Computed properties of Hf3MoW2N6 (R32)

This crystal was built from ZrWN2 (P3m1; itself made from NbN by substitution) by replacing Zr by Hf, then replacing 33.3% of the W by Mo in an ordered pattern.

Structure relaxed by r2SCAN in our DFT code. Relaxed separately: the hybrid HSE06 (our DFT code), the machine-learned potential PET-MAD-S 1.6 and BEEF-vdW (VASP).

Computing times, on virtual CPUs of a shared Intel Xeon server
Method | k-points | One run
r2SCAN (our DFT code) | 6×6×6 | 4.1 min on 1 CPU
BEEF-vdW (VASP) | 6×6×6 | not given
r2SCAN+SOC (our DFT code) | 6×6×6 | 4.6 min on 2 CPUs
HSE06 (our DFT code) | 6×6×6 | 2.6 min on 8 CPUs
PET-MAD-S 1.6 | n/a | under 1 s on 1 CPU
PBEsol+DMFT (w2dynamics) | 6×6×6 | not given
One run is the wall time to compute the 12-atom cell from scratch, at fixed geometry with those k-points, plus any analysis of its bands, orbitals and charges, which differs between methods. DMFT's k-points and times are for primitive cells, which can have fewer atoms, and one run covers its bands and all the iterations of its loop.

HSE06 tends to make a metal's bands too wide and its moments too large, so a GGA is often nearer to measurement. BEEF-vdW is a GGA with nonlocal correlation for dispersion forces, fitted with surface chemistry in mind. The density of states is a broadened average over interpolated bands, and can be 20% or more from the value at the Fermi level itself.

The crystal is trigonal (R32). Its primitive cell in fractional coordinates:
a, b, c = 5.708, 5.708, 5.708 Å; α, β, γ = 66.92°, 66.92°, 66.92°
N 0.1509 0.4842 0.8176
N 0.4808 0.8142 0.1475
N 0.8108 0.1441 0.4774
N 0.6364 0.3142 0.992
N 0.9808 0.6586 0.303
N 0.3253 0.9697 0.6475
Hf 0.4808 0.1494 0.8123
Hf 0.816 0.479 0.1475
Hf 0.1456 0.8142 0.4827
Mo 0.9808 0.3142 0.6475
W 0.3164 0.6497 0.983
W 0.6453 0.9786 0.312

Property | Method and value
Formation energy (eV/atom) | r2SCAN gives −0.917, HSE06 gives −0.775, PET-MAD-S 1.6 gives −0.905, BEEF-vdW gives −0.730
Volume per atom (Å³) | r2SCAN gives 12.59, HSE06 gives 12.48, PET-MAD-S 1.6 gives 12.56, BEEF-vdW gives 12.80
Density of states within 0.4 eV of E_F (states/eV per atom) | r2SCAN gives 0.39, HSE06 gives 0.32, BEEF-vdW gives 0.43

It has no band gap in r2SCAN, and the states at the Fermi level are mainly W d and Mo d. It has none in HSE06 either. Dynamical mean-field theory (PBEsol+DMFT in w2dynamics; U = 3.7 eV and J = 0.53 eV on Mo d; a static U of 6 eV on N p) describes the paramagnet at 600 K. Such results depend on U and J, and some true Mott insulators stay metals. The paramagnet is a Fermi liquid. It has a mass enhancement of 1.0 and no large unscreened d moment.

At 0 K, r2SCAN finds it unstable, with imaginary vibration at the zone centre (down to 114i cm⁻¹).